Crystal record: Pb3Si (P63mc)

Pb3Si was built from Ge3Si (P63mc; itself made from Ge by substitution) by replacing Ge by Pb.

Method
VASP relaxed the cell in PBE, with PBE PAW potentials (Si, Pb_d), a 520 eV cutoff, Gaussian smearing of 0.1 eV. A copy was also relaxed with the machine-learned potential PET-OMat-S.

Computing times, on virtual CPUs of a shared server
Method | k-points | One run
PBE (VASP) | 9×9×3 | 3.1 min on 2 CPUs
PET-OMat-S | n/a | under 1 s on 1 CPU
One run is the wall time to compute the 8-atom cell from scratch, at fixed geometry with those k-points, plus any analysis of its bands, orbitals and charges, which differs between methods.

A machine-learned potential finds that this structure, once disturbed, distorts and gains at least 113 meV per atom. The density of states is a broadened average over interpolated bands, and can be 20% or more from the value at the Fermi level itself. PBE: This metal's phonons change too much with the k-mesh or smearing to give.

Properties
Property | PBE | PET-OMat-S
Formation energy (eV/atom) | 0.398 | 0.400
Volume per atom (Å³) | 37.10 | 36.71
Bulk modulus (GPa) | n/a | 28
Density of states at E_F (states/eV per atom) | 0.34 | n/a
Shear modulus (GPa) | n/a | 5
Debye temperature from elasticity (K) | n/a | 81
Highest phonon at Γ (cm⁻¹) | n/a | 264

It has no band gap in PBE, and the states at the Fermi level are mainly Pb p. Local-orbital PBE in the program SIESTA disagrees on the Debye temperature from elasticity, giving 114 K.

Stability
At 0 K, PBE finds no imaginary vibration at the zone centre, though PET-OMat-S finds a vibration that is very soft or unstable. In PBE it is unstable against its elements.

Structure
data_Pb3Si
_symmetry_space_group_name_H-M 'P63mc'
_symmetry_Int_Tables_number 186
_cell_length_a 4.631
_cell_length_b 4.631
_cell_length_c 15.979
_cell_angle_alpha 90
_cell_angle_beta 90
_cell_angle_gamma 120
loop_
_atom_site_label
_atom_site_fract_x
_atom_site_fract_y
_atom_site_fract_z
Si1 0 0 0.4078
Pb1 0 0 0.0756
Pb2 0.6667 0.3333 0.161
Pb3 0.6667 0.3333 0.3557